Relaxed structures: Cu2ZnSnS4

In Cu2ZnSnS4, one Sn atom in 4 was replaced by Sc or Rh. All runs used one cell of 32 atoms, in which the atoms and the lattice relaxed.

Sc substituting for Sn in Cu2ZnSnS4 (I-4), 1 in 4, relaxed in r2SCAN:
{"group": "I-4", "cell": {"a": 7.626, "c": 21.777}, "sites": [["Cu", "4e", 0, 0, 0.252], ["Cu", "4f", 0, 0.5, 0.5004], ["Cu", "8g", 0.2484, 0.2508, 0.6244], ["S", "8g", 0.0022, 0.262, 0.565], ["S", "8g", 0.0026, 0.7598, 0.3154], ["S", "8g", 0.0036, 0.2614, 0.0648], ["S", "8g", 0.0049, 0.764, 0.8133], ["Sc", "2b", 0, 0, 0.5], ["Sn", "2a", 0, 0, 0], ["Sn", "2c", 0, 0.5, 0.25], ["Sn", "2d", 0, 0.5, 0.75], ["Zn", "8g", 0.2455, 0.254, 0.8759]]}

Sc substituting for Sn in Cu2ZnSnS4 (I-4), 1 in 4, relaxed in PBEsol:
{"group": "I-4", "cell": {"a": 7.563, "c": 21.636}, "sites": [["Cu", "4e", 0, 0, 0.2518], ["Cu", "4f", 0, 0.5, 0.5001], ["Cu", "8g", 0.2487, 0.2507, 0.6243], ["S", "8g", 0.0034, 0.2635, 0.5649], ["S", "8g", 0.0038, 0.7629, 0.3158], ["S", "8g", 0.0047, 0.2646, 0.0652], ["S", "8g", 0.0063, 0.7668, 0.8139], ["Sc", "2b", 0, 0, 0.5], ["Sn", "2a", 0, 0, 0], ["Sn", "2c", 0, 0.5, 0.25], ["Sn", "2d", 0, 0.5, 0.75], ["Zn", "8g", 0.2457, 0.2539, 0.8759]]}

Sc substituting for Sn in Cu2ZnSnS4 (I-4), 1 in 4, relaxed in r2SCAN+rVV10:
{"group": "I-4", "cell": {"a": 7.591, "c": 21.704}, "sites": [["Cu", "4e", 0, 0, 0.2521], ["Cu", "4f", 0, 0.5, 0.5002], ["Cu", "8g", 0.2486, 0.251, 0.6244], ["S", "8g", 0.0025, 0.2626, 0.5651], ["S", "8g", 0.0026, 0.7602, 0.3155], ["S", "8g", 0.0036, 0.2619, 0.0649], ["S", "8g", 0.0052, 0.7647, 0.8133], ["Sc", "2b", 0, 0, 0.5], ["Sn", "2a", 0, 0, 0], ["Sn", "2c", 0, 0.5, 0.25], ["Sn", "2d", 0, 0.5, 0.75], ["Zn", "8g", 0.2453, 0.2539, 0.8758]]}

Rh substituting for Sn in Cu2ZnSnS4 (I-4), 1 in 4, spin-polarized, relaxed in r2SCAN:
{"group": "I-4", "cell": {"a": 7.629, "c": 21.341}, "sites": [["Cu", "4e", 0, 0, 0.2487], ["Cu", "4f", 0, 0.5, 0.5036], ["Cu", "8g", 0.2403, 0.2511, 0.6225], ["Rh", "2b", 0, 0, 0.5], ["S", "8g", 0.003, 0.7596, 0.8163], ["S", "8g", 0.0035, 0.763, 0.3149], ["S", "8g", 0.0038, 0.262, 0.0647], ["S", "8g", 0.005, 0.2509, 0.5592], ["Sn", "2a", 0, 0, 0], ["Sn", "2c", 0, 0.5, 0.25], ["Sn", "2d", 0, 0.5, 0.75], ["Zn", "8g", 0.2417, 0.7518, 0.6218]]}

Rh substituting for Sn in Cu2ZnSnS4 (I-4), 1 in 4, spin-polarized, relaxed in PBEsol:
{"group": "I-4", "cell": {"a": 7.566, "c": 21.202}, "sites": [["Cu", "4e", 0, 0, 0.2482], ["Cu", "4f", 0, 0.5, 0.5035], ["Cu", "8g", 0.2421, 0.2503, 0.6227], ["Rh", "2b", 0, 0, 0.5], ["S", "8g", 0.0041, 0.7622, 0.8171], ["S", "8g", 0.0047, 0.2656, 0.0648], ["S", "8g", 0.0048, 0.7665, 0.3152], ["S", "8g", 0.0065, 0.2502, 0.5591], ["Sn", "2a", 0, 0, 0], ["Sn", "2c", 0, 0.5, 0.25], ["Sn", "2d", 0, 0.5, 0.75], ["Zn", "8g", 0.2413, 0.752, 0.6218]]}

Rh substituting for Sn in Cu2ZnSnS4 (I-4), 1 in 4, spin-polarized, relaxed in r2SCAN+rVV10:
{"group": "I-4", "cell": {"a": 7.597, "c": 21.242}, "sites": [["Cu", "4e", 0, 0, 0.2486], ["Cu", "4f", 0, 0.5, 0.5034], ["Cu", "8g", 0.2405, 0.2511, 0.6227], ["Rh", "2b", 0, 0, 0.5], ["S", "8g", 0.0029, 0.76, 0.8165], ["S", "8g", 0.0037, 0.7636, 0.315], ["S", "8g", 0.0039, 0.2626, 0.0648], ["S", "8g", 0.0054, 0.2513, 0.5592], ["Sn", "2a", 0, 0, 0], ["Sn", "2c", 0, 0.5, 0.25], ["Sn", "2d", 0, 0.5, 0.75], ["Zn", "8g", 0.2415, 0.7519, 0.6217]]}
